Triclinic CoPdPt6Si2Ge2 from first principles

CoPdPt6Si2Ge2 was modelled from PdPt3Ge2 (Pmc21) by replacing 50% of the Pd by Ni in an ordered pattern, then replacing Ni by Co, then making a 2 + 2 superlattice of Ge and Si (010) planes (on the ordered crystal's own axes).

We optimised the atoms and lattice with plane-wave PBEsol in our DFT code. For comparison we relaxed it with the hybrid HSE06 (our DFT code).

Computing times, on virtual CPUs of a shared AMD EPYC server
Method | k-points | One run
PBEsol (our DFT code) | 5×4×4 | 1.9 min on 4 CPUs
r2SCAN (VASP) | 5×4×4 | not given
HSE06 (our DFT code) | 5×4×4 | 3.7 min on 12 CPUs
One run is the wall time to compute the 24-atom cell from scratch, at fixed geometry with those k-points, plus any analysis of its bands, orbitals and charges, which differs between methods.

The properties listed below are for a state with no moment on Co. HSE06 tends to make a metal's bands too wide and its moments too large, so a GGA is often nearer to measurement. The density of states is a broadened average over interpolated bands, and can be 20% or more from the value at the Fermi level itself.

The crystal is triclinic (P1). Its primitive cell in extended XYZ format, in Å:
24
Lattice="0.1209 -6.0661 -0.0048 -7.4538 0.0422 -0.0006 -0.0007 -0.0059 -7.67" pbc="T T T"
Si -2.59 -4.854 -7.653
Si -4.694 -1.798 -7.652
Si -0.971 -1.634 -5.802
Si -6.458 -4.812 -5.763
Ge -2.57 -4.845 -3.845
Ge -4.622 -1.815 -3.872
Ge -0.915 -1.574 -1.858
Ge -6.454 -4.815 -1.928
Co -0.544 -6.047 -7.609
Co -0.423 -5.962 -3.902
Pd -6.77 -3.107 -7.661
Pd -6.813 -3.106 -3.864
Pt -2.411 -2.405 -7.644
Pt -2.222 -2.292 -3.848
Pt -4.891 -5.451 -7.643
Pt -4.941 -5.404 -3.887
Pt -1.211 -4.085 -5.792
Pt -1.287 -4.124 -1.868
Pt -6.195 -1.078 -5.779
Pt -6.024 -1.142 -1.907
Pt -3.023 -0.398 -5.801
Pt -3.105 -0.406 -1.853
Pt -4.442 -3.419 -5.805
Pt -4.316 -3.446 -1.884

Property | PBEsol | HSE06
Formation energy (eV/atom) | −0.491 | −0.564
Volume per atom (Å³) | 14.45 | 14.54
Density of states within 0.4 eV of E_F (states/eV per atom) | 0.34 | 0.22

It has no band gap in PBEsol, and the states at the Fermi level are mainly Co d and Pt d. It has none in HSE06 either.

At 0 K, the machine-learned potential PET-OMat-S finds no imaginary vibration in a supercell of 48 atoms.